Relaxed structures: Nb3B2

In Nb3B2, one Nb atom in 18 (12-fold site) was replaced by Zn or Ga. All runs used one cell of 30 atoms, in which the atoms and the lattice relaxed.

Zn substituting for Nb (12-fold site) in Nb3B2 (P4/mbm), 1 in 18, relaxed in r2SCAN:
{"group": "P4/m", "cell": {"a": 6.183, "c": 9.869}, "sites": [["B", "4j", 0.1066, 0.4011, 0], ["B", "8l", 0.107, 0.3954, 0.3319], ["Nb", "1c", 0.5, 0.5, 0], ["Nb", "2g", 0, 0, 0.3328], ["Nb", "2h", 0.5, 0.5, 0.3335], ["Nb", "4k", 0.1776, 0.6789, 0.5], ["Nb", "8l", 0.1776, 0.6782, 0.1662], ["Zn", "1a", 0, 0, 0]]}

Zn substituting for Nb (12-fold site) in Nb3B2 (P4/mbm), 1 in 18, relaxed in PBEsol:
{"group": "P4/m", "cell": {"a": 6.144, "c": 9.793}, "sites": [["B", "4j", 0.1072, 0.4005, 0], ["B", "8l", 0.1073, 0.3949, 0.332], ["Nb", "1c", 0.5, 0.5, 0], ["Nb", "2g", 0, 0, 0.3327], ["Nb", "2h", 0.5, 0.5, 0.3336], ["Nb", "4k", 0.1778, 0.6791, 0.5], ["Nb", "8l", 0.1776, 0.6783, 0.1662], ["Zn", "1a", 0, 0, 0]]}

Ga substituting for Nb (12-fold site) in Nb3B2 (P4/mbm), 1 in 18, relaxed in r2SCAN:
{"group": "P4/m", "cell": {"a": 6.186, "c": 9.871}, "sites": [["B", "4j", 0.1068, 0.4024, 0], ["B", "8l", 0.107, 0.3953, 0.3323], ["Ga", "1a", 0, 0, 0], ["Nb", "1c", 0.5, 0.5, 0], ["Nb", "2g", 0, 0, 0.332], ["Nb", "2h", 0.5, 0.5, 0.3341], ["Nb", "4k", 0.1772, 0.6788, 0.5], ["Nb", "8l", 0.1779, 0.6772, 0.1669]]}

Ga substituting for Nb (12-fold site) in Nb3B2 (P4/mbm), 1 in 18, relaxed in PBEsol:
{"group": "P4/m", "cell": {"a": 6.148, "c": 9.794}, "sites": [["B", "4j", 0.1074, 0.4018, 0], ["B", "8l", 0.1073, 0.3947, 0.3323], ["Ga", "1a", 0, 0, 0], ["Nb", "1c", 0.5, 0.5, 0], ["Nb", "2g", 0, 0, 0.3322], ["Nb", "2h", 0.5, 0.5, 0.3343], ["Nb", "4k", 0.1774, 0.6789, 0.5], ["Nb", "8l", 0.1779, 0.6773, 0.1669]]}
